Cd2Pb2SeTe3 (R3m)

Cd2Pb2SeTe3 was built from Cd2Hg2SeTe3 (R3m; itself made from Cd4SeTe3 by substitution) by replacing Hg by Pb.

Our DFT code relaxed the cell in r2SCAN, with our DFT code's soft PAW datasets, plane waves to 500 eV, Gaussian smearing of 0.02 eV. That geometry also served for G0W0@r2SCAN (VASP). A copy was also relaxed with PBEsol (our DFT code).

Computing times, on virtual CPUs of a shared AMD EPYC server
Method | k-points | One run
r2SCAN (our DFT code) | 7×7×7 | 2.8 min on 1 CPU
r2SCAN (VASP) | 7×7×7 | not given
PBEsol (our DFT code) | 7×7×7 | 97 s on 1 CPU
SCAN (VASP) | 7×7×7 | not given
TASK (VASP) | 7×7×7 | not given
PBEsol0+SOC (our DFT code) | 4×4×4 | 3.8 min on 16 CPUs
HSE06 (our DFT code) | 4×4×4 | 61 s on 4 CPUs
G0W0@r2SCAN (VASP) | 3×3×3 | not given
One run is the wall time to compute the 8-atom cell from scratch, at fixed geometry with those k-points, plus any analysis of its bands, orbitals and charges, which differs between methods. Semilocal runs correct the energies, forces and stresses of PBEsol0+SOC (our DFT code) and HSE06 (our DFT code) for a coarse k-mesh, and a single run's time leaves them out.

A machine-learned potential finds that this structure, once disturbed, distorts and gains at least 68 meV per atom. The G0W0@r2SCAN k-mesh misses a band edge, which was reached by a step of 0.41 eV along the r2SCAN bands. Spin-orbit coupling is left out of the properties listed below, though the crystal holds Pb and Te.

Property | r2SCAN | G0W0@r2SCAN | PBEsol
Band gap (eV) | 1.07 | 1.29 | 0.77
Formation energy (eV/atom) | −0.460 | n/a | −0.281
Volume per atom (Å³) | 39.07 | n/a | 37.82
Harmonic-mean electron mass (m_e) | 0.607 | n/a | 0.557
Harmonic-mean hole mass (m_e) | 0.72 | n/a | 0.63

In r2SCAN the gap is indirect; the valence edge is mainly Te p; the conduction edge is mainly Pb p. TASK in the program VASP disagrees on the band gap, giving 1.90 eV.

At 0 K, r2SCAN finds a vibration that is very soft or unstable.

The crystal is trigonal (R3m). Its primitive cell in POSCAR format:
Cd2Pb2SeTe3
1.0
2.3154 4.0103 0
-2.3154 4.0103 0
0 -2.6735 16.8302
Se Cd Te Pb
1 2 3 2
Direct
0.9476 0.9476 0.8429
0.0014 0.0014 0.0043
0.7427 0.7427 0.2281
0.1923 0.1923 0.577
0.4281 0.4281 0.2842
0.6856 0.6856 0.0567
0.2576 0.2576 0.7727
0.4947 0.4947 0.4841